Relaxed structures: In3Al3P4As2

Biaxial strain was applied to In3Al3P4As2 in the (010) plane. Positive strain is tensile. Indices refer to the conventional cell of the ordered crystal (Cm). The atoms and the rest of the lattice relaxed, so that the only stress is the imposed one.

In3Al3P4As2 (Cm), -0.8% biaxial strain in the (010) plane, relaxed in PBEsol (VASP):
{"group": "Cm", "cell": {"a": 14.911, "b": 4.08, "c": 9.583, "beta": 105.83}, "sites": [["Al", "2a", 0.0513, 0.5, 0.1044], ["Al", "2a", 0.3902, 0.5, 0.7769], ["Al", "2a", 0.4479, 0.5, 0.3942], ["As", "2a", 0.0627, 0, 0.2533], ["As", "2a", 0.3577, 0, 0.3261], ["In", "2a", 0.1067, 0.5, 0.725], ["In", "2a", 0.2237, 0, 0.4506], ["In", "2a", 0.2798, 0, 0.0485], ["P", "2a", 0.0057, 0, 0.648], ["P", "2a", 0.176, 0.5, 0.995], ["P", "2a", 0.2407, 0.5, 0.6111], ["P", "2a", 0.4077, 0, 0.917]]}

In3Al3P4As2 (Cm), +0.8% biaxial strain in the (010) plane, relaxed in PBEsol (VASP):
{"group": "Cm", "cell": {"a": 15.152, "b": 4.033, "c": 9.737, "beta": 105.83}, "sites": [["Al", "2a", 0.0519, 0.5, 0.1046], ["Al", "2a", 0.3907, 0.5, 0.7769], ["Al", "2a", 0.448, 0.5, 0.3936], ["As", "2a", 0.0639, 0, 0.2566], ["As", "2a", 0.3559, 0, 0.3236], ["In", "2a", 0.107, 0.5, 0.724], ["In", "2a", 0.2246, 0, 0.4508], ["In", "2a", 0.2798, 0, 0.0479], ["P", "2a", 0.004, 0, 0.6458], ["P", "2a", 0.1741, 0.5, 0.992], ["P", "2a", 0.2416, 0.5, 0.614], ["P", "2a", 0.4085, 0, 0.9201]]}

In3Al3P4As2 (Cm), +1.6% biaxial strain in the (010) plane, relaxed in PBEsol (VASP):
{"group": "Cm", "cell": {"a": 15.272, "b": 4.012, "c": 9.815, "beta": 105.83}, "sites": [["Al", "2a", 0.0521, 0.5, 0.1046], ["Al", "2a", 0.3909, 0.5, 0.7769], ["Al", "2a", 0.4481, 0.5, 0.3935], ["As", "2a", 0.0644, 0, 0.2579], ["As", "2a", 0.3552, 0, 0.3227], ["In", "2a", 0.1072, 0.5, 0.7237], ["In", "2a", 0.2249, 0, 0.4508], ["In", "2a", 0.2798, 0, 0.0478], ["P", "2a", 0.0034, 0, 0.645], ["P", "2a", 0.1734, 0.5, 0.9908], ["P", "2a", 0.242, 0.5, 0.6151], ["P", "2a", 0.4088, 0, 0.9213]]}

In3Al3P4As2 (Cm), +1.6% biaxial strain in the (010) plane, other dimensions held, relaxed in PBEsol (VASP):
{"group": "Cm", "cell": {"a": 15.272, "b": 4.055, "c": 9.815, "beta": 105.83}, "sites": [["Al", "2a", 0.0519, 0.5, 0.1044], ["Al", "2a", 0.3907, 0.5, 0.7768], ["Al", "2a", 0.448, 0.5, 0.3936], ["As", "2a", 0.064, 0, 0.2568], ["As", "2a", 0.3558, 0, 0.3237], ["In", "2a", 0.1071, 0.5, 0.7239], ["In", "2a", 0.2247, 0, 0.451], ["In", "2a", 0.2796, 0, 0.0483], ["P", "2a", 0.0041, 0, 0.6457], ["P", "2a", 0.1739, 0.5, 0.9915], ["P", "2a", 0.2418, 0.5, 0.614], ["P", "2a", 0.4084, 0, 0.9204]]}
